Relaxed structures: Rh2Si

Films of Rh2Si with (100) faces were cut to different thicknesses. Each has the bulk's composition, and bare surfaces. The in-plane lattice was held at the bulk's, and all atoms relaxed.

Rh2Si (Pnma), relaxed in r2SCAN+rVV10:
{"group": "Pnma", "cell": {"a": 5.418, "b": 3.916, "c": 7.368}, "sites": [["Rh", "4c", 0.0266, 0.25, 0.8026], ["Rh", "4c", 0.1599, 0.25, 0.4303], ["Si", "4c", 0.2216, 0.25, 0.1062]]}

The (100) surface of Rh2Si (Pnma), 5.4 Å film, relaxed in r2SCAN:
12
Lattice="3.9215 0 0 0 7.3654 0 0 0 18.0739" pbc="T T F"
Rh 0.98 5.86 6.654
Rh 0.98 3.173 7.168
Si 0.98 0.828 7.549
Si 2.941 4.511 7.659
Rh 2.941 6.931 8.174
Rh 2.941 2.278 8.884
Rh 0.98 5.087 9.19
Rh 0.98 0.434 9.9
Si 0.98 2.855 10.415
Si 2.941 6.538 10.525
Rh 2.941 4.192 10.906
Rh 2.941 1.505 11.42

The (100) surface of Rh2Si (Pnma), 5.4 Å film, relaxed in PBEsol:
12
Lattice="3.9242 0 0 0 7.3977 0 0 0 18.0739" pbc="T T F"
Rh 0.981 5.883 6.708
Rh 0.981 3.243 7.347
Si 0.981 0.833 7.537
Si 2.943 4.512 7.833
Rh 2.943 6.935 8.176
Rh 2.943 2.14 8.834
Rh 0.981 5.258 9.239
Rh 0.981 0.463 9.898
Si 0.981 2.886 10.241
Si 2.943 6.564 10.537
Rh 2.943 4.155 10.726
Rh 2.943 1.515 11.366

The (100) surface of Rh2Si (Pnma), 5.4 Å film, relaxed in r2SCAN+rVV10:
12
Lattice="3.9148 0 0 0 7.3587 0 0 0 18.0739" pbc="T T F"
Rh 0.979 5.853 6.658
Rh 0.979 3.17 7.179
Si 0.979 0.824 7.542
Si 2.936 4.507 7.665
Rh 2.936 6.923 8.179
Rh 2.936 2.269 8.883
Rh 0.979 5.09 9.191
Rh 0.979 0.436 9.895
Si 0.979 2.851 10.409
Si 2.936 6.535 10.532
Rh 2.936 4.188 10.895
Rh 2.936 1.506 11.416

The (100) surface of Rh2Si (Pnma), 8.0 Å film, relaxed in r2SCAN:
18
Lattice="3.9215 0 0 0 7.3654 0 0 0 20.7522" pbc="T T F"
Rh 0.98 5.881 6.639
Rh 0.98 3.165 7.206
Si 0.98 0.793 7.547
Si 2.941 4.532 7.591
Rh 2.941 6.882 8.238
Rh 2.941 2.181 8.824
Rh 0.98 5.118 9.144
Rh 0.98 0.484 9.923
Si 0.98 2.888 10.131
Si 2.941 6.57 10.622
Rh 2.941 4.166 10.829
Rh 2.941 1.435 11.608
Rh 0.98 5.864 11.928
Rh 0.98 3.2 12.514
Si 0.98 0.849 13.161
Si 2.941 4.475 13.205
Rh 2.941 6.848 13.546
Rh 2.941 2.199 14.113

The (100) surface of Rh2Si (Pnma), 8.0 Å film, relaxed in PBEsol:
18
Lattice="3.9242 0 0 0 7.3977 0 0 0 20.7522" pbc="T T F"
Rh 0.981 5.923 6.715
Rh 0.981 3.2 7.389
Si 0.981 0.781 7.606
Si 2.943 4.592 7.587
Rh 2.943 6.883 8.333
Rh 2.943 2.078 8.851
Rh 0.981 5.219 9.199
Rh 0.981 0.467 10.003
Si 0.981 2.92 10.011
Rh 2.943 4.166 10.749
Si 2.943 6.619 10.741
Rh 2.943 1.52 11.553
Rh 0.981 5.777 11.901
Rh 0.981 3.184 12.419
Si 2.943 4.48 13.147
Si 0.981 0.893 13.166
Rh 2.943 6.899 13.364
Rh 2.943 2.224 14.037

The (100) surface of Rh2Si (Pnma), 8.0 Å film, relaxed in r2SCAN+rVV10:
18
Lattice="3.9148 0 0 0 7.3587 0 0 0 20.7522" pbc="T T F"
Rh 0.979 5.879 6.652
Rh 0.979 3.163 7.252
Si 0.979 0.784 7.554
Si 2.936 4.542 7.583
Rh 2.936 6.871 8.264
Rh 2.936 2.154 8.836
Rh 0.979 5.132 9.157
Rh 0.979 0.479 9.941
Si 0.979 2.891 10.1
Si 2.936 6.57 10.653
Rh 2.936 4.159 10.812
Rh 2.936 1.453 11.595
Rh 0.979 5.833 11.916
Rh 0.979 3.192 12.488
Si 0.979 0.863 13.169
Si 2.936 4.463 13.198
Rh 2.936 6.842 13.5
Rh 2.936 2.199 14.1

The (100) surface of Rh2Si (Pnma), 10.7 Å film, relaxed in r2SCAN+rVV10:
24
Lattice="3.9148 0 0 0 7.3587 0 0 0 23.4305" pbc="T T F"
Rh 0.979 5.856 6.612
Rh 0.979 3.154 7.191
Si 0.979 0.787 7.504
Si 2.936 4.539 7.577
Rh 2.936 6.893 8.189
Rh 2.936 2.217 8.83
Rh 0.979 5.106 9.14
Rh 0.979 0.5 9.883
Si 0.979 2.9 10.178
Si 2.936 6.561 10.541
Rh 2.936 4.188 10.867
Rh 2.936 1.452 11.555
Rh 0.979 5.907 11.875
Rh 0.979 3.171 12.563
Si 0.979 0.797 12.89
Si 2.936 4.459 13.252
Rh 2.936 6.859 13.548
Rh 2.936 2.252 14.29
Rh 0.979 5.142 14.601
Rh 0.979 0.466 15.241
Si 0.979 2.82 15.853
Si 2.936 6.572 15.927
Rh 2.936 4.204 16.24
Rh 2.936 1.503 16.819
